Relaxed structures: WSSe

The amount of Cl in WSSe was varied, by putting it in place of one S atom (site 4 of 4) in cells of 24 and 12 atoms. In each cell the atoms and the lattice relaxed.

Cl substituting for S (site 4 of 4) in WSSe (Pm), 12.5% Cl, relaxed in r2SCAN+D3(BJ) (VASP):
24
Lattice="5.596 -3.2452 0.0085 -5.596 -3.2452 -0.0085 -0.0193 3.2452 -12.7873" pbc="T T T"
S -1.881 0 -11.267
Cl 3.754 0 -11.276
S 0.932 -1.623 -11.138
S 0.932 1.623 -11.138
W -0.961 -1.508 -9.642
W -3.667 0 -9.648
W 1.858 0 -9.639
W -0.961 1.508 -9.642
S -1.831 -3.245 -8.182
Se -4.663 -1.626 -7.955
S -1.865 0 -8.044
Se 0.933 -1.619 -7.947
Se 1.849 -3.245 -4.806
Se -0.959 -1.624 -4.845
Se 4.637 -1.621 -4.837
Se 1.851 0 -4.809
W 0.895 -4.87 -3.132
W -1.871 -3.245 -3.133
W 3.726 -3.245 -3.128
W 0.895 -1.621 -3.132
S -0.957 -4.868 -1.61
S -0.957 -1.622 -1.61
Se -3.757 -3.245 -1.448
Se 1.839 -3.245 -1.442

Cl substituting for S (site 4 of 4) in WSSe (Pm), 12.5% Cl, relaxed in rev-vdW-DF2 (VASP):
24
Lattice="5.5919 -3.2408 0.0082 -5.5919 -3.2408 -0.0082 -0.0186 3.2408 -12.7885" pbc="T T T"
Cl 3.734 0 -11.324
S 0.93 -1.625 -11.169
S -1.859 0 -11.246
S 0.93 1.625 -11.169
W -3.682 0 -9.65
W -0.949 -1.56 -9.638
W 1.855 0 -9.642
W -0.949 1.56 -9.638
S -1.851 -3.241 -8.136
S -1.851 0 -8.059
Se -4.665 -1.625 -7.926
Se 0.927 -1.616 -7.918
Se -0.957 -1.621 -4.871
Se 4.635 -1.62 -4.862
Se 1.85 -3.241 -4.831
Se 1.852 0 -4.834
W 0.896 -4.863 -3.134
W -1.868 -3.241 -3.133
W 3.725 -3.241 -3.126
W 0.896 -1.618 -3.134
S -0.955 -4.862 -1.59
S -0.955 -1.62 -1.59
Se -3.752 -3.241 -1.425
Se 1.838 -3.241 -1.42

Cl substituting for S (site 4 of 4) in WSSe (Pm), 25% Cl, relaxed in r2SCAN+D3(BJ) (VASP):
12
Lattice="0 3.2317 0 5.571 0 0.0308 -0.0698 0 -12.9158" pbc="T T T"
Cl 3.706 0 -11.505
S 0.901 1.616 -11.154
W 1.968 0 -9.689
W 4.487 1.616 -9.664
S 3.74 0 -8.087
Se 0.874 1.616 -8.048
Se 1.819 0 -4.855
Se 4.595 1.616 -4.87
W 3.677 0 -3.159
W 0.863 1.616 -3.177
S 4.584 1.616 -1.629
Se 1.792 0 -1.474

Cl substituting for S (site 4 of 4) in WSSe (Pm), 25% Cl, relaxed in rev-vdW-DF2 (VASP):
12
Lattice="0 3.2294 0 5.5758 0 0.0316 -0.0715 0 -12.9429" pbc="T T T"
Cl 3.713 0 -11.536
S 0.901 1.615 -11.19
W 1.97 0 -9.708
W 4.488 1.615 -9.684
S 3.741 0 -8.082
Se 0.873 1.615 -8.048
Se 1.82 0 -4.887
Se 4.598 1.615 -4.901
W 3.678 0 -3.167
W 0.863 1.615 -3.186
S 4.587 1.615 -1.621
Se 1.792 0 -1.459
